Relaxed structures from a DFT study of interstitial Ru in Ge (Fd-3m)

They can include metastable forms and reference structures, such as a clean host or a free molecule. Learned potentials proposed many of the starting structures, and made any amorphous part.

A periodic cell (Ge128Ru, charge -1, net moment 1 μB), relaxed in r2SCAN:
129
Lattice="11.353 -11.353 0 11.353 0 11.353 0 -11.353 11.353" pbc="T T T"
Ge 10.643 -9.213 2.13
Ge 7.804 -6.377 2.126
Ge 4.962 -3.515 2.109
Ge 2.143 -0.677 2.128
Ge 12.07 -13.452 3.546
Ge 3.547 -4.935 3.535
Ge 9.225 -10.631 3.553
Ge 6.384 -7.794 3.552
Ge 4.959 -6.358 4.948
Ge 10.65 -12.043 4.971
Ge 7.807 -9.213 4.965
Ge 13.489 -9.224 4.971
Ge 10.639 -6.386 4.982
Ge 7.805 -3.578 5
Ge 2.126 -3.527 4.962
Ge 4.958 -0.699 4.97
Ge 3.509 -7.773 6.333
Ge 12.045 -16.295 6.377
Ge 9.221 -13.458 6.389
Ge 14.905 -13.477 6.397
Ge 6.384 -10.639 6.37
Ge 12.073 -10.633 6.402
Ge 9.224 -7.808 6.409
Ge 6.383 -4.988 6.417
Ge 4.937 -9.191 7.718
Ge 10.636 -14.88 7.805
Ge 13.485 -12.062 7.813
Ge 7.803 -12.038 7.801
Ge 10.643 -9.229 7.818
Ge 16.319 -9.214 7.806
Ge 2.102 -6.373 7.776
Ge 7.799 -6.408 7.839
Ge 13.486 -6.375 7.817
Ge 4.96 -3.554 7.81
Ge 10.647 -3.543 7.819
Ge 7.801 -0.71 7.806
Ge 12.006 -19.126 9.191
Ge 9.202 -16.29 9.23
Ge 14.888 -16.336 9.216
Ge 12.065 -13.477 9.239
Ge 17.736 -13.485 9.231
Ge 9.206 -10.626 9.244
Ge 14.9 -10.632 9.233
Ge 3.556 -10.549 9.238
Ge 6.343 -7.843 9.205
Ge 12.057 -7.791 9.235
Ge 9.223 -4.965 9.237
Ge 6.375 -13.407 9.256
Ge 10.623 -17.712 10.633
Ge 7.787 -14.868 10.64
Ge 13.487 -14.909 10.639
Ge 10.643 -12.052 10.638
Ge 16.317 -12.06 10.643
Ge 2.051 -9.178 10.612
Ge 13.476 -9.215 10.646
Ge 19.156 -9.217 10.642
Ge 16.319 -6.373 10.645
Ge 10.636 -0.705 10.647
Ge 5.012 -11.939 10.671
Ge 7.813 -9.256 10.707
Ge 4.945 -6.396 10.651
Ge 10.649 -6.369 10.66
Ge 7.798 -3.552 10.652
Ge 13.505 -3.512 10.661
Ru 5.219 -9.293 10.967
Ge 3.581 -13.406 12.047
Ge 12.054 -21.986 12.067
Ge 14.836 -19.167 12.074
Ge 9.224 -19.148 12.064
Ge 6.386 -16.303 12.067
Ge 12.088 -16.346 12.063
Ge 17.733 -16.336 12.065
Ge 9.286 -13.533 12.061
Ge 14.899 -13.484 12.066
Ge 20.569 -13.477 12.069
Ge 12.058 -10.639 12.07
Ge 17.737 -10.638 12.068
Ge 9.217 -7.793 12.064
Ge 14.899 -7.796 12.069
Ge 12.075 -4.941 12.067
Ge 6.59 -10.764 12.287
Ge 13.489 -17.747 13.511
Ge 10.685 -14.94 13.488
Ge 16.322 -14.906 13.474
Ge 13.477 -12.065 13.479
Ge 19.155 -12.056 13.487
Ge 5.058 -9.249 13.511
Ge 10.634 -9.213 13.472
Ge 16.318 -9.217 13.482
Ge 7.808 -6.378 13.488
Ge 13.48 -6.372 13.481
Ge 10.648 -3.531 13.486
Ge 7.931 -12.205 13.599
Ge 14.925 -21.964 14.894
Ge 12.059 -19.159 14.926
Ge 17.732 -19.128 14.916
Ge 9.227 -16.325 14.914
Ge 14.905 -16.308 14.919
Ge 20.575 -16.304 14.906
Ge 12.064 -13.482 14.914
Ge 17.73 -13.482 14.902
Ge 9.251 -10.631 14.941
Ge 14.895 -10.643 14.899
Ge 12.049 -7.797 14.891
Ge 6.375 -13.519 14.958
Ge 16.329 -17.711 16.34
Ge 13.485 -14.889 16.335
Ge 19.157 -14.887 16.325
Ge 10.666 -12.055 16.345
Ge 16.315 -12.063 16.315
Ge 7.789 -9.21 16.316
Ge 13.46 -9.22 16.294
Ge 10.636 -6.378 16.314
Ge 17.737 -21.992 17.746
Ge 20.563 -19.153 17.733
Ge 14.901 -19.143 17.747
Ge 9.229 -13.484 17.75
Ge 12.062 -16.315 17.752
Ge 17.737 -16.293 17.767
Ge 14.901 -13.466 17.763
Ge 12.08 -10.637 17.759
Ge 10.623 -9.221 19.136
Ge 19.158 -17.729 19.157
Ge 16.334 -14.862 19.186
Ge 13.506 -12.031 19.192
Ge 20.572 -21.993 20.58
Ge 17.737 -19.147 20.583
Ge 14.903 -16.297 20.589
Ge 12.071 -13.468 20.589

A periodic cell (Ge54Ru, charge -1, net moment 1 μB), relaxed in r2SCAN with forces of up to 0.20 eV/Å left:
55
Lattice="8.5147 -8.5147 0 8.5147 0 8.5147 0 -8.5147 8.5147" pbc="T T T"
Ge 7.817 -6.367 2.16
Ge 4.993 -3.55 2.165
Ge 2.141 -0.712 2.168
Ge 9.242 -10.641 3.608
Ge 6.399 -7.747 3.614
Ge 3.558 -4.959 3.596
Ge 7.792 -9.223 4.992
Ge 4.972 -6.347 5.039
Ge 10.667 -6.344 4.979
Ge 2.151 -3.545 5.01
Ge 7.795 -3.535 5.028
Ge 4.987 -0.72 5.008
Ge 9.14 -7.687 6.349
Ge 9.252 -13.481 6.443
Ge 6.412 -10.666 6.431
Ge 12.033 -10.599 6.42
Ge 3.561 -7.835 6.41
Ge 6.319 -4.87 6.496
Ge 10.592 -9.089 7.651
Ge 4.991 -9.238 7.828
Ge 2.144 -6.429 7.814
Ge 10.666 -3.554 7.833
Ge 7.832 -0.718 7.831
Ge 7.876 -12.029 7.868
Ge 13.474 -6.424 7.879
Ge 7.766 -6.327 7.867
Ge 4.875 -3.453 7.975
Ge 6.41 -13.47 9.237
Ge 9.29 -10.544 9.24
Ge 9.232 -16.323 9.27
Ge 12.086 -13.616 9.288
Ge 15.013 -10.659 9.313
Ge 3.567 -10.646 9.269
Ge 6.424 -7.841 9.269
Ge 12.023 -7.833 9.289
Ge 9.274 -4.986 9.277
Ru 11.743 -10.295 9.54
Ge 10.714 -12.195 10.677
Ge 13.635 -9.265 10.735
Ge 7.843 -9.236 10.676
Ge 5.024 -6.45 10.694
Ge 10.674 -6.394 10.694
Ge 7.872 -3.591 10.7
Ge 12.076 -16.329 12.122
Ge 9.21 -13.451 12.111
Ge 14.932 -13.507 12.109
Ge 12.078 -10.654 12.103
Ge 6.41 -10.63 12.102
Ge 9.244 -7.808 12.115
Ge 13.507 -12.078 13.504
Ge 10.674 -9.247 13.497
Ge 7.827 -6.397 13.542
Ge 9.256 -10.636 14.937
Ge 14.907 -16.327 14.963
Ge 12.1 -13.491 14.953

A periodic cell (Ge128Ru, charge -1, net moment 1 μB), relaxed in r2SCAN:
129
Lattice="11.353 -11.353 0 11.353 0 11.353 0 -11.353 11.353" pbc="T T T"
Ge 10.64 -9.22 2.132
Ge 7.802 -6.379 2.126
Ge 4.965 -3.541 2.124
Ge 2.129 -0.707 2.133
Ge 12.062 -13.494 3.545
Ge 6.373 -7.803 3.538
Ge 9.22 -10.639 3.556
Ge 3.543 -4.948 3.56
Ge 10.644 -12.079 4.944
Ge 13.5 -9.224 4.947
Ge 7.781 -9.224 4.957
Ge 4.964 -6.38 4.96
Ge 10.648 -6.362 4.955
Ge 2.138 -3.523 4.986
Ge 7.804 -3.541 4.962
Ge 4.95 -0.72 4.986
Ge 12.035 -10.618 6.327
Ge 9.145 -7.72 6.342
Ge 12.07 -16.325 6.384
Ge 9.23 -13.472 6.397
Ge 6.397 -10.649 6.409
Ge 3.548 -7.807 6.383
Ge 6.357 -4.936 6.386
Ge 14.825 -13.402 6.451
Ge 10.581 -9.172 7.615
Ge 10.641 -14.92 7.786
Ge 7.849 -12.034 7.835
Ge 4.97 -9.217 7.802
Ge 16.344 -9.22 7.786
Ge 2.137 -6.387 7.803
Ge 13.449 -6.434 7.841
Ge 7.768 -6.342 7.826
Ge 4.934 -3.512 7.791
Ge 10.645 -3.545 7.801
Ge 7.81 -0.713 7.804
Ge 13.376 -11.954 7.909
Ge 12.063 -19.152 9.23
Ge 9.221 -16.313 9.233
Ge 14.926 -16.333 9.224
Ge 12.064 -13.563 9.247
Ge 6.391 -13.466 9.217
Ge 17.754 -13.504 9.222
Ge 3.548 -10.635 9.229
Ge 9.227 -10.558 9.231
Ge 14.988 -10.644 9.246
Ge 6.379 -7.801 9.239
Ge 11.97 -7.817 9.236
Ge 9.226 -4.953 9.238
Ru 11.65 -10.24 9.613
Ge 10.643 -17.733 10.646
Ge 7.794 -14.893 10.64
Ge 13.517 -14.936 10.644
Ge 4.97 -12.055 10.642
Ge 16.361 -12.094 10.643
Ge 2.128 -9.218 10.647
Ge 7.792 -9.213 10.649
Ge 19.153 -9.22 10.645
Ge 16.314 -6.369 10.64
Ge 7.808 -3.551 10.649
Ge 13.477 -3.544 10.646
Ge 10.638 -0.705 10.648
Ge 10.694 -12.19 10.701
Ge 13.613 -9.269 10.693
Ge 4.974 -6.387 10.651
Ge 10.633 -6.369 10.65
Ge 12.062 -21.993 12.071
Ge 9.222 -19.154 12.069
Ge 14.896 -19.15 12.075
Ge 6.383 -16.314 12.062
Ge 12.062 -16.313 12.071
Ge 17.738 -16.315 12.08
Ge 3.545 -13.472 12.063
Ge 9.181 -13.472 12.088
Ge 14.908 -13.485 12.063
Ge 20.566 -13.471 12.074
Ge 6.375 -10.624 12.069
Ge 12.048 -10.619 12.123
Ge 17.734 -10.639 12.07
Ge 9.219 -7.798 12.071
Ge 14.895 -7.759 12.087
Ge 12.045 -4.952 12.07
Ge 13.475 -17.732 13.488
Ge 10.642 -14.881 13.477
Ge 16.318 -14.896 13.492
Ge 13.482 -12.062 13.468
Ge 19.149 -12.052 13.49
Ge 7.785 -12.036 13.499
Ge 4.963 -9.217 13.487
Ge 10.635 -9.21 13.498
Ge 16.303 -9.222 13.478
Ge 7.804 -6.383 13.49
Ge 13.458 -6.361 13.498
Ge 10.635 -3.54 13.481
Ge 14.916 -21.998 14.901
Ge 12.063 -19.156 14.908
Ge 17.735 -19.151 14.915
Ge 9.226 -16.305 14.893
Ge 14.899 -16.317 14.916
Ge 20.571 -16.311 14.912
Ge 6.375 -13.476 14.912
Ge 12.073 -13.478 14.905
Ge 17.736 -13.475 14.917
Ge 14.896 -10.652 14.904
Ge 9.223 -10.627 14.914
Ge 12.047 -7.796 14.914
Ge 16.313 -17.739 16.332
Ge 13.475 -14.903 16.331
Ge 19.158 -14.892 16.331
Ge 10.647 -12.056 16.314
Ge 16.322 -12.05 16.33
Ge 7.803 -9.22 16.327
Ge 13.479 -9.221 16.311
Ge 10.641 -6.376 16.327
Ge 17.749 -22.001 17.735
Ge 20.569 -19.146 17.749
Ge 9.23 -13.476 17.738
Ge 14.896 -13.475 17.745
Ge 12.06 -10.634 17.743
Ge 14.892 -19.162 17.754
Ge 12.072 -16.331 17.762
Ge 17.728 -16.308 17.75
Ge 19.151 -17.727 19.164
Ge 16.308 -14.892 19.168
Ge 13.477 -12.054 19.16
Ge 10.638 -9.216 19.159
Ge 20.575 -21.992 20.584
Ge 17.735 -19.149 20.584
Ge 14.881 -16.324 20.573
Ge 12.058 -13.477 20.584

A periodic cell (Ge54Ru, charge -1, net moment 1 μB), relaxed in r2SCAN with forces of up to 0.10 eV/Å left:
55
Lattice="8.5147 -8.5147 0 8.5147 0 8.5147 0 -8.5147 8.5147" pbc="T T T"
Ge 7.769 -6.358 2.091
Ge 4.973 -3.5 2.092
Ge 2.083 -0.728 2.106
Ge 9.195 -10.653 3.548
Ge 6.391 -7.793 3.544
Ge 3.572 -4.927 3.531
Ge 7.719 -9.286 4.939
Ge 4.958 -6.375 4.94
Ge 2.143 -3.523 4.948
Ge 10.559 -6.448 4.959
Ge 7.79 -3.563 4.97
Ge 4.975 -0.698 4.954
Ge 6.073 -10.744 6.144
Ge 9.179 -13.382 6.381
Ge 12.111 -10.656 6.388
Ge 9.226 -7.924 6.421
Ge 3.511 -7.752 6.377
Ge 6.399 -5.015 6.398
Ru 7.433 -9.346 7.525
Ge 7.769 -11.896 7.723
Ge 4.895 -9.227 7.698
Ge 10.772 -9.197 7.814
Ge 7.786 -6.461 7.806
Ge 2.062 -6.344 7.769
Ge 13.508 -6.337 7.8
Ge 4.986 -3.581 7.795
Ge 10.632 -3.56 7.803
Ge 7.798 -0.707 7.793
Ge 9.203 -16.3 9.222
Ge 12.017 -13.474 9.2
Ge 6.428 -13.379 9.175
Ge 14.906 -10.658 9.224
Ge 3.536 -10.613 9.197
Ge 9.225 -10.521 9.216
Ge 9.223 -5.011 9.212
Ge 6.356 -7.843 9.292
Ge 12.135 -7.766 9.254
Ge 10.572 -12.047 10.596
Ge 13.505 -9.227 10.647
Ge 4.886 -6.434 10.604
Ge 10.67 -6.378 10.648
Ge 7.807 -3.581 10.622
Ge 7.835 -9.161 10.725
Ge 14.887 -13.565 11.982
Ge 12.012 -10.649 12.006
Ge 12.011 -16.353 12.066
Ge 9.199 -13.489 12.055
Ge 6.396 -10.634 12.069
Ge 9.269 -7.77 12.119
Ge 13.337 -12.238 13.315
Ge 10.662 -9.225 13.489
Ge 7.817 -6.353 13.479
Ge 14.905 -16.295 14.897
Ge 11.989 -13.542 14.89
Ge 9.221 -10.649 14.9

A periodic cell (Ge128Ru, charge -1, net moment 1 μB), relaxed in r2SCAN:
129
Lattice="11.353 -11.353 0 11.353 0 11.353 0 -11.353 11.353" pbc="T T T"
Ge 10.626 -9.233 2.121
Ge 7.786 -6.373 2.112
Ge 4.967 -3.528 2.118
Ge 2.133 -0.689 2.118
Ge 12.072 -13.461 3.547
Ge 6.386 -7.796 3.549
Ge 3.554 -4.952 3.546
Ge 9.21 -10.632 3.562
Ge 7.743 -9.256 4.948
Ge 10.65 -12.043 4.96
Ge 13.487 -9.216 4.962
Ge 4.961 -6.381 4.957
Ge 10.608 -6.415 4.965
Ge 7.799 -3.556 4.967
Ge 2.13 -3.535 4.962
Ge 4.968 -0.703 4.963
Ge 6.125 -10.743 6.167
Ge 12.038 -16.289 6.382
Ge 14.913 -13.484 6.392
Ge 9.198 -13.407 6.393
Ge 12.092 -10.649 6.388
Ge 9.242 -7.862 6.42
Ge 3.528 -7.773 6.384
Ge 6.389 -4.989 6.39
Ru 7.455 -9.326 7.535
Ge 4.918 -9.235 7.725
Ge 10.614 -14.862 7.789
Ge 13.494 -12.07 7.805
Ge 7.781 -11.926 7.751
Ge 10.739 -9.198 7.82
Ge 16.322 -9.217 7.801
Ge 2.1 -6.359 7.79
Ge 7.795 -6.409 7.81
Ge 13.498 -6.361 7.804
Ge 4.975 -3.559 7.797
Ge 10.639 -3.561 7.807
Ge 7.808 -0.712 7.801
Ge 12.057 -19.146 9.226
Ge 9.219 -16.296 9.222
Ge 14.887 -16.317 9.214
Ge 12.047 -13.471 9.222
Ge 17.745 -13.494 9.222
Ge 6.418 -13.402 9.187
Ge 3.552 -10.613 9.211
Ge 9.239 -10.561 9.225
Ge 14.911 -10.644 9.228
Ge 9.233 -4.993 9.233
Ge 6.375 -7.812 9.284
Ge 12.122 -7.781 9.257
Ge 10.63 -17.729 10.635
Ge 7.793 -14.867 10.617
Ge 13.467 -14.898 10.636
Ge 16.329 -12.068 10.637
Ge 4.974 -12.032 10.621
Ge 10.621 -12.04 10.627
Ge 2.114 -9.229 10.634
Ge 19.156 -9.219 10.637
Ge 4.931 -6.403 10.634
Ge 16.317 -6.372 10.637
Ge 7.808 -3.565 10.638
Ge 13.493 -3.532 10.641
Ge 10.642 -0.718 10.634
Ge 7.835 -9.177 10.705
Ge 13.509 -9.22 10.659
Ge 10.669 -6.382 10.656
Ge 6.385 -16.293 12.045
Ge 17.728 -16.349 12.035
Ge 12.049 -10.636 12.05
Ge 12.049 -21.99 12.056
Ge 14.88 -19.171 12.068
Ge 9.217 -19.15 12.064
Ge 12.053 -16.322 12.066
Ge 3.56 -13.45 12.051
Ge 9.221 -13.473 12.056
Ge 14.893 -13.482 12.053
Ge 20.572 -13.487 12.058
Ge 6.395 -10.636 12.063
Ge 17.741 -10.644 12.064
Ge 9.261 -7.779 12.111
Ge 14.915 -7.803 12.072
Ge 12.079 -4.955 12.07
Ge 16.31 -14.933 13.438
Ge 13.467 -17.749 13.484
Ge 10.629 -14.903 13.476
Ge 7.806 -12.059 13.481
Ge 13.456 -12.062 13.454
Ge 19.166 -12.06 13.476
Ge 4.976 -9.218 13.476
Ge 10.665 -9.214 13.497
Ge 16.332 -9.215 13.481
Ge 7.813 -6.362 13.486
Ge 13.492 -6.382 13.485
Ge 10.654 -3.534 13.48
Ge 17.745 -13.535 14.84
Ge 14.907 -21.982 14.9
Ge 12.045 -19.17 14.9
Ge 17.745 -19.145 14.9
Ge 9.211 -16.327 14.899
Ge 14.889 -16.323 14.896
Ge 20.578 -16.296 14.909
Ge 6.389 -13.476 14.907
Ge 12.051 -13.485 14.896
Ge 9.228 -10.639 14.903
Ge 14.86 -10.631 14.861
Ge 12.073 -7.801 14.913
Ge 16.194 -12.209 16.175
Ge 16.324 -17.726 16.316
Ge 13.449 -14.927 16.314
Ge 19.168 -14.873 16.326
Ge 10.64 -12.063 16.321
Ge 7.808 -9.217 16.317
Ge 13.486 -9.21 16.326
Ge 10.642 -6.374 16.311
Ge 17.742 -21.993 17.741
Ge 14.905 -19.146 17.74
Ge 20.576 -19.147 17.738
Ge 12.035 -16.344 17.733
Ge 17.739 -16.298 17.738
Ge 9.223 -13.491 17.741
Ge 14.85 -13.517 17.745
Ge 12.063 -10.64 17.738
Ge 19.157 -17.723 19.153
Ge 16.339 -14.864 19.16
Ge 13.48 -12.051 19.163
Ge 10.643 -9.216 19.153
Ge 20.578 -21.994 20.577
Ge 17.738 -19.147 20.576
Ge 14.917 -16.292 20.57
Ge 12.061 -13.486 20.569

A periodic cell (Ge54Ru, charge -1, net moment 1 μB), relaxed in r2SCAN:
55
Lattice="8.5147 -8.5147 0 8.5147 0 8.5147 0 -8.5147 8.5147" pbc="T T T"
Ge 4.958 -3.531 2.146
Ge 7.792 -6.357 2.161
Ge 2.142 -0.652 2.178
Ge 9.218 -10.641 3.535
Ge 6.382 -7.806 3.568
Ge 3.535 -4.954 3.574
Ge 10.688 -6.232 4.933
Ge 7.812 -9.232 4.976
Ge 4.96 -6.381 4.981
Ge 2.109 -3.531 4.979
Ge 7.732 -3.48 5.027
Ge 4.948 -0.653 4.956
Ge 6.355 -10.726 6.301
Ge 9.305 -7.77 6.301
Ge 9.206 -13.502 6.38
Ge 12.082 -10.63 6.381
Ge 3.533 -7.773 6.431
Ge 6.356 -4.948 6.425
Ge 4.949 -9.301 7.73
Ge 7.878 -6.367 7.734
Ge 7.795 -12.075 7.779
Ge 10.655 -9.213 7.776
Ge 2.125 -6.35 7.845
Ge 13.456 -6.361 7.838
Ge 4.926 -3.551 7.849
Ge 10.58 -3.478 7.898
Ge 7.761 -0.664 7.87
Ge 6.602 -8.019 9.023
Ge 6.382 -13.466 9.245
Ge 9.307 -10.723 9.193
Ge 12.049 -7.804 9.244
Ge 9.224 -16.285 9.27
Ge 12.169 -13.599 9.261
Ge 3.536 -10.598 9.277
Ge 14.869 -10.646 9.265
Ge 9.184 -4.952 9.274
Ge 5.206 -6.655 10.362
Ge 7.906 -9.321 10.643
Ge 10.644 -12.062 10.734
Ge 13.452 -9.22 10.673
Ge 10.628 -6.378 10.657
Ge 7.743 -3.568 10.694
Ru 12.308 -13.723 11.75
Ge 12.164 -16.244 11.995
Ge 14.823 -13.604 11.984
Ge 9.131 -13.407 12.131
Ge 6.362 -10.599 12.079
Ge 11.988 -10.552 12.135
Ge 9.187 -7.782 12.079
Ge 13.341 -12.11 13.444
Ge 10.583 -9.147 13.545
Ge 7.748 -6.374 13.469
Ge 14.873 -16.293 14.936
Ge 12.002 -13.417 15.027
Ge 9.176 -10.589 14.967

A periodic cell (Ge54Ru, charge +2, net moment 2 μB), relaxed in HSE06:
55
Lattice="8.5147 -8.5147 0 8.5147 0 8.5147 0 -8.5147 8.5147" pbc="T T T"
Ge 7.792 -6.383 2.135
Ge 4.968 -3.56 2.133
Ge 2.12 -0.714 2.154
Ge 6.385 -7.806 3.547
Ge 3.547 -4.968 3.546
Ge 9.22 -10.648 3.562
Ge 4.966 -6.387 4.949
Ge 7.802 -9.223 4.962
Ge 10.61 -6.355 4.982
Ge 2.131 -3.551 4.962
Ge 7.803 -3.549 4.964
Ge 4.992 -0.742 4.974
Ge 9.227 -13.472 6.384
Ge 6.397 -10.646 6.383
Ge 12.051 -10.641 6.381
Ge 3.553 -7.802 6.367
Ge 9.224 -7.816 6.381
Ge 6.381 -4.971 6.365
Ge 7.811 -12.059 7.793
Ge 4.965 -9.224 7.775
Ge 10.64 -9.226 7.793
Ge 2.133 -6.39 7.776
Ge 7.801 -6.385 7.774
Ge 13.479 -6.383 7.812
Ge 4.967 -3.551 7.773
Ge 10.579 -3.485 7.944
Ge 7.863 -0.771 7.943
Ge 6.392 -13.477 9.195
Ge 12.046 -13.465 9.185
Ge 14.856 -10.681 9.25
Ge 9.226 -10.643 9.205
Ge 6.403 -7.823 9.184
Ge 12.058 -7.81 9.198
Ge 9.188 -5.01 9.25
Ge 9.258 -16.278 9.25
Ge 3.59 -10.607 9.253
Ge 10.642 -12.059 10.61
Ge 7.81 -9.226 10.609
Ge 13.48 -9.213 10.647
Ge 4.967 -6.387 10.553
Ge 10.655 -6.391 10.647
Ge 7.803 -3.551 10.665
Ge 12.082 -16.297 12.021
Ge 9.226 -13.459 12.026
Ge 14.875 -13.513 12.033
Ge 6.409 -10.643 12.024
Ge 12.042 -10.643 12.028
Ge 9.226 -7.828 12.029
Ge 13.461 -12.03 13.486
Ge 10.646 -9.224 13.479
Ge 7.843 -6.412 13.49
Ru 13.471 -14.912 13.712
Ge 15.039 -16.454 14.896
Ge 11.932 -13.339 14.901
Ge 9.223 -10.643 14.881

A periodic cell (Ge54Ru), relaxed in HSE06:
55
Lattice="8.5147 -8.5147 0 8.5147 0 8.5147 0 -8.5147 8.5147" pbc="T T T"
Ge 7.803 -6.382 2.128
Ge 4.971 -3.542 2.135
Ge 2.127 -0.713 2.128
Ge 9.225 -10.656 3.537
Ge 6.379 -7.801 3.538
Ge 3.548 -4.968 3.551
Ge 7.833 -9.198 4.937
Ge 10.759 -6.266 4.869
Ge 4.965 -6.388 4.96
Ge 2.126 -3.553 4.96
Ge 7.777 -3.522 4.993
Ge 4.987 -0.732 4.99
Ge 6.394 -10.647 6.311
Ge 9.299 -7.735 6.29
Ge 9.251 -13.495 6.407
Ge 12.07 -10.654 6.379
Ge 3.541 -7.777 6.411
Ge 6.378 -4.96 6.38
Ge 4.95 -9.261 7.746
Ge 10.672 -9.178 7.745
Ge 7.855 -6.362 7.742
Ge 7.779 -12.081 7.752
Ge 13.494 -6.401 7.844
Ge 4.988 -3.528 7.786
Ge 7.814 -0.694 7.831
Ge 2.185 -6.328 7.879
Ge 10.62 -3.534 7.851
Ge 9.198 -10.607 9.102
Ge 6.443 -7.858 9.091
Ge 9.247 -16.295 9.239
Ge 6.393 -13.469 9.238
Ge 3.558 -10.635 9.239
Ge 14.903 -10.642 9.235
Ge 12.061 -7.801 9.24
Ge 9.226 -4.973 9.243
Ge 12.166 -13.413 9.27
Ge 7.826 -9.219 10.621
Ge 13.478 -9.215 10.628
Ge 7.81 -3.557 10.629
Ge 10.451 -11.954 10.69
Ge 5.073 -6.601 10.658
Ge 10.637 -6.394 10.652
Ru 12.464 -13.085 11.626
Ge 14.943 -13.568 11.964
Ge 11.99 -10.583 11.989
Ge 12.089 -16.382 12.085
Ge 9.157 -13.448 12.09
Ge 6.399 -10.628 12.059
Ge 9.216 -7.809 12.08
Ge 10.645 -9.222 13.524
Ge 7.795 -6.375 13.513
Ge 13.411 -12.108 13.56
Ge 14.9 -16.322 14.929
Ge 9.216 -10.641 14.934
Ge 12.052 -13.483 15.02

A periodic cell (Ge54Ru, charge -1, net moment 1 μB), relaxed in HSE06:
55
Lattice="8.5147 -8.5147 0 8.5147 0 8.5147 0 -8.5147 8.5147" pbc="T T T"
Ge 7.841 -6.365 2.149
Ge 4.977 -3.577 2.099
Ge 2.162 -0.668 2.175
Ge 9.222 -10.645 3.539
Ge 6.41 -7.825 3.54
Ge 3.547 -4.978 3.541
Ge 4.979 -6.403 4.94
Ge 7.826 -3.558 4.937
Ge 5.011 -0.752 4.919
Ge 7.828 -9.227 4.976
Ge 10.755 -6.307 5
Ge 2.122 -3.558 4.951
Ge 6.389 -10.689 6.349
Ge 9.298 -7.784 6.338
Ge 9.207 -13.511 6.355
Ge 12.08 -10.648 6.358
Ge 3.546 -7.825 6.363
Ge 6.401 -4.975 6.366
Ge 4.97 -9.269 7.747
Ge 7.847 -6.399 7.747
Ge 7.809 -12.087 7.776
Ge 10.677 -9.218 7.771
Ge 2.116 -6.406 7.768
Ge 13.417 -6.289 7.83
Ge 4.98 -3.548 7.772
Ge 10.48 -3.4 7.917
Ge 7.764 -0.679 7.861
Ge 6.425 -7.854 9.129
Ge 6.412 -13.502 9.224
Ge 12.067 -13.498 9.169
Ge 9.256 -10.664 9.176
Ge 12.085 -7.804 9.212
Ge 9.241 -16.311 9.259
Ge 14.881 -10.665 9.259
Ge 3.559 -10.61 9.266
Ge 9.18 -4.987 9.268
Ge 5 -6.433 10.505
Ge 10.665 -12.078 10.598
Ge 7.824 -9.256 10.579
Ge 10.649 -6.409 10.625
Ge 13.461 -9.24 10.652
Ge 7.758 -3.579 10.689
Ge 14.829 -13.572 12.047
Ge 6.411 -10.678 12.018
Ge 9.217 -7.832 12.03
Ge 12.159 -16.269 12.071
Ge 9.292 -13.478 12.084
Ge 12.06 -10.687 12.074
Ge 13.43 -12.118 13.511
Ge 10.634 -9.244 13.454
Ge 7.789 -6.436 13.454
Ru 13.353 -14.72 13.82
Ge 14.893 -16.363 14.924
Ge 9.141 -10.572 14.896
Ge 11.924 -13.277 15.145

A periodic cell (Ge54Ru, charge -2), relaxed in HSE06:
55
Lattice="8.5147 -8.5147 0 8.5147 0 8.5147 0 -8.5147 8.5147" pbc="T T T"
Ge 7.814 -6.37 2.112
Ge 4.987 -3.594 2.058
Ge 2.174 -0.607 2.23
Ge 9.213 -10.643 3.522
Ge 6.406 -7.838 3.526
Ge 3.563 -4.976 3.525
Ge 4.993 -6.402 4.935
Ge 2.133 -3.551 4.936
Ge 7.864 -3.586 4.949
Ge 5.078 -0.875 4.865
Ge 7.798 -9.253 4.979
Ge 10.693 -6.321 5.007
Ge 6.355 -10.71 6.344
Ge 9.271 -7.811 6.327
Ge 9.252 -13.523 6.356
Ge 12.11 -10.673 6.351
Ge 3.568 -7.811 6.383
Ge 6.41 -4.978 6.379
Ge 10.69 -9.231 7.746
Ge 7.808 -12.105 7.754
Ge 5.003 -9.248 7.769
Ge 2.147 -6.394 7.806
Ge 7.87 -6.398 7.756
Ge 13.336 -6.262 7.753
Ge 4.99 -3.558 7.804
Ge 7.655 -0.558 7.774
Ge 10.415 -3.253 7.988
Ge 9.223 -16.323 9.239
Ge 6.374 -13.535 9.16
Ge 12.115 -13.522 9.231
Ge 9.285 -10.699 9.159
Ge 14.917 -10.641 9.245
Ge 6.465 -7.844 9.162
Ge 12.126 -7.822 9.171
Ge 3.568 -10.544 9.308
Ge 9.169 -4.945 9.282
Ge 10.684 -12.096 10.627
Ge 7.875 -9.276 10.58
Ge 13.458 -9.267 10.646
Ge 5.062 -6.438 10.588
Ge 10.706 -6.393 10.555
Ge 7.708 -3.605 10.732
Ge 6.474 -10.769 11.977
Ge 9.347 -7.854 11.976
Ge 9.269 -13.516 12.068
Ge 12.094 -10.709 12.107
Ge 12.249 -16.297 12.155
Ge 14.846 -13.6 12.192
Ge 7.948 -6.461 13.374
Ge 10.685 -9.249 13.454
Ge 13.338 -12.157 13.614
Ru 13.117 -14.561 13.846
Ge 14.832 -16.252 14.698
Ge 9.09 -10.486 14.88
Ge 11.637 -13.337 15.263
